Crystal record: NbWS3Se (C2/m)

The starting structure is that of WS2 (P6_3/mmc), with 1/2 of the W replaced by Nb and 1/4 of the S replaced by Se in one ordered arrangement.

Structure relaxed by PBE+D3(BJ) in the program VASP.

Computing times, on virtual CPUs of a shared server
Method | k-points | One run
PBE+D3(BJ) (VASP) | 9×6×9 | 3.4 min on 8 CPUs
One run is the wall time to compute the 12-atom cell from scratch, at fixed geometry with those k-points, plus any analysis of its bands, orbitals and charges, which differs between methods.

The density of states is a broadened average over interpolated bands, and can be 20% or more from the value at the Fermi level itself. The orbitals' densities at the program's own Fermi level add up to more than the PBE+D3(BJ) density of states. Two such values in three are over 10% too low, and some by half. The formation energy's elemental references include the S8 molecule.

The crystal is monoclinic (C2/m). Its primitive cell in fractional coordinates:
a, b, c = 3.259, 5.648, 12.618 Å; α, β, γ = 103.35°, 97.42°, 90°
S 0.685 0.021 0.3701
S 0.4417 0.1113 0.8834
S 0.5583 0.8887 0.1166
S 0.315 0.979 0.6299
S 0.9416 0.5994 0.8832
S 0.0584 0.4006 0.1168
Se 0.1932 0.5385 0.3863
Se 0.8068 0.4615 0.6137
Nb 0.3785 0.7058 0.757
Nb 0.6215 0.2942 0.243
W 0.8782 0.206 0.7565
W 0.1218 0.794 0.2435

Formation energy (eV/atom): PBE+D3(BJ) gives −0.954
Volume per atom (Å³): PBE+D3(BJ) gives 18.67
Density of states within 0.4 eV of E_F (states/eV per atom): PBE+D3(BJ) gives 0.46

It has no band gap in PBE+D3(BJ), and the states at the Fermi level are mainly Nb d and W d.